Relaxed structures: CsRbHCl

In CsRbHCl, a fraction x of the Cl atoms was replaced by Br. Every composition used one cell of 12 atoms with 3 of these sites, and the atoms and the lattice relaxed.

CsRbHCl (R3m), relaxed in vdW-DF3-opt1 (Quantum ESPRESSO):
{"group": "R3m", "cell": {"a": 4.487, "c": 22.418}, "sites": [["Cl", "3a", 0, 0, 0.2374], ["Cs", "3a", 0, 0, 0.0007], ["H", "3a", 0, 0, 0.7473], ["Rb", "3a", 0, 0, 0.4847]]}

CsRbHCl (R3m), relaxed in r2SCAN+D3(BJ)-ATM (our DFT code):
{"group": "R3m", "cell": {"a": 4.556, "c": 22.703}, "sites": [["Cl", "3a", 0, 0, 0.2371], ["Cs", "3a", 0, 0, 0.0007], ["H", "3a", 0, 0, 0.7473], ["Rb", "3a", 0, 0, 0.4851]]}

CsRbHCl (R3m), relaxed in AM05 (SIESTA):
{"group": "R3m", "cell": {"a": 4.64, "c": 22.932}, "sites": [["Cl", "3a", 0, 0, 0.7619], ["Cs", "3a", 0, 0, 0.0007], ["H", "3a", 0, 0, 0.2538], ["Rb", "3a", 0, 0, 0.5133]]}

Cs3Rb3H3BrCl2 (Cm), relaxed in PBEsol (our DFT code):
{"group": "Cm", "cell": {"a": 7.92, "b": 13.71, "c": 8.017, "beta": 109.23}, "sites": [["Br", "2a", 0.0969, 0, 0.2881], ["Cl", "4b", 0.0951, 0.3339, 0.2861], ["Cs", "2a", 0.3386, 0, 0.9921], ["Cs", "4b", 0.3284, 0.3292, 0.9985], ["H", "2a", 0.0894, 0.5, 0.7607], ["H", "4b", 0.0852, 0.1669, 0.76], ["Rb", "2a", 0.3398, 0.5, 0.5486], ["Rb", "4b", 0.3537, 0.172, 0.5447]]}

Cs3Rb3H3BrCl2 (Cm), relaxed in vdW-DF3-opt1 (Quantum ESPRESSO):
{"group": "Cm", "cell": {"a": 7.84, "b": 13.569, "c": 7.979, "beta": 109.12}, "sites": [["Br", "2a", 0.0968, 0, 0.2882], ["Cl", "4b", 0.0955, 0.3339, 0.2873], ["Cs", "2a", 0.3386, 0, 0.9904], ["Cs", "4b", 0.3273, 0.3288, 0.9962], ["H", "2a", 0.0884, 0.5, 0.7588], ["H", "4b", 0.0849, 0.166, 0.7583], ["Rb", "2a", 0.3411, 0.5, 0.5515], ["Rb", "4b", 0.3545, 0.1718, 0.5478]]}

Cs3Rb3H3BrCl2 (Cm), relaxed in r2SCAN+D3(BJ)-ATM (our DFT code):
{"group": "Cm", "cell": {"a": 7.963, "b": 13.783, "c": 8.081, "beta": 109.18}, "sites": [["Br", "2a", 0.097, 0, 0.2889], ["Cl", "4b", 0.0959, 0.3339, 0.2883], ["Cs", "2a", 0.3388, 0, 0.9907], ["Cs", "4b", 0.3274, 0.3288, 0.9964], ["H", "2a", 0.0886, 0.5, 0.7589], ["H", "4b", 0.0848, 0.1664, 0.7584], ["Rb", "2a", 0.3407, 0.5, 0.5502], ["Rb", "4b", 0.3541, 0.1718, 0.5465]]}

Cs3Rb3H3BrCl2 (Cm), relaxed in AM05 (SIESTA):
{"group": "Cm", "cell": {"a": 8.112, "b": 14.047, "c": 8.168, "beta": 109.32}, "sites": [["Br", "2a", 0.0972, 0, 0.2884], ["Cl", "4b", 0.0945, 0.334, 0.2846], ["Cs", "2a", 0.3385, 0, 0.9939], ["Cs", "4b", 0.33, 0.3297, 0.0013], ["H", "2a", 0.091, 0.5, 0.7628], ["H", "4b", 0.0854, 0.1682, 0.7619], ["Rb", "2a", 0.3373, 0.5, 0.545], ["Rb", "4b", 0.3528, 0.1724, 0.5412]]}

Cs3Rb3H3Br2Cl (Cm), relaxed in PBEsol (our DFT code):
{"group": "Cm", "cell": {"a": 7.98, "b": 13.812, "c": 8.093, "beta": 109.19}, "sites": [["Br", "4b", 0.4296, 0.3324, 0.2873], ["Cl", "2a", 0.4278, 0, 0.2853], ["Cs", "2a", 0.1573, 0.5, 0.9976], ["Cs", "4b", 0.1674, 0.1627, 0.9907], ["H", "2a", 0.4166, 0.5, 0.7607], ["H", "4b", 0.4216, 0.1658, 0.7606], ["Rb", "2a", 0.193, 0, 0.5462], ["Rb", "4b", 0.1788, 0.3386, 0.5507]]}

Cs3Rb3H3Br2Cl (Cm), relaxed in AM05 (SIESTA):
{"group": "Cm", "cell": {"a": 8.177, "b": 14.159, "c": 8.248, "beta": 109.31}, "sites": [["Br", "4b", 0.4296, 0.3323, 0.2869], ["Cl", "2a", 0.4269, 0, 0.2833], ["Cs", "2a", 0.1593, 0.5, 0.0009], ["Cs", "4b", 0.1678, 0.1631, 0.993], ["H", "2a", 0.4158, 0.5, 0.7626], ["H", "4b", 0.423, 0.1642, 0.7626], ["Rb", "2a", 0.1929, 0, 0.5425], ["Rb", "4b", 0.1769, 0.3392, 0.5469]]}

CsRbHBr (R3m), relaxed in r2SCAN (our DFT code):
{"group": "R3m", "cell": {"a": 4.706, "c": 23.492}, "sites": [["Br", "3a", 0, 0, 0.2374], ["Cs", "3a", 0, 0, 0.0036], ["H", "3a", 0, 0, 0.7467], ["Rb", "3a", 0, 0, 0.4825]]}

CsRbHBr (R3m), relaxed in PBEsol (our DFT code):
{"group": "R3m", "cell": {"a": 4.633, "c": 23.18}, "sites": [["Br", "3a", 0, 0, 0.7621], ["Cs", "3a", 0, 0, 0.9965], ["H", "3a", 0, 0, 0.2536], ["Rb", "3a", 0, 0, 0.5176]]}

CsRbHBr (R3m), relaxed in vdW-DF3-opt1 (Quantum ESPRESSO):
{"group": "R3m", "cell": {"a": 4.585, "c": 23.076}, "sites": [["Br", "3a", 0, 0, 0.2376], ["Cs", "3a", 0, 0, 0.0043], ["H", "3a", 0, 0, 0.747], ["Rb", "3a", 0, 0, 0.4813]]}

CsRbHBr (R3m), relaxed in r2SCAN+D3(BJ)-ATM (our DFT code):
{"group": "R3m", "cell": {"a": 4.663, "c": 23.336}, "sites": [["Br", "3a", 0, 0, 0.7627], ["Cs", "3a", 0, 0, 0.9958], ["H", "3a", 0, 0, 0.2531], ["Rb", "3a", 0, 0, 0.5183]]}

CsRbHBr (R3m), relaxed in AM05 (SIESTA):
{"group": "R3m", "cell": {"a": 4.75, "c": 23.614}, "sites": [["Br", "3a", 0, 0, 0.7618], ["Cs", "3a", 0, 0, 0.9975], ["H", "3a", 0, 0, 0.2542], ["Rb", "3a", 0, 0, 0.5163]]}
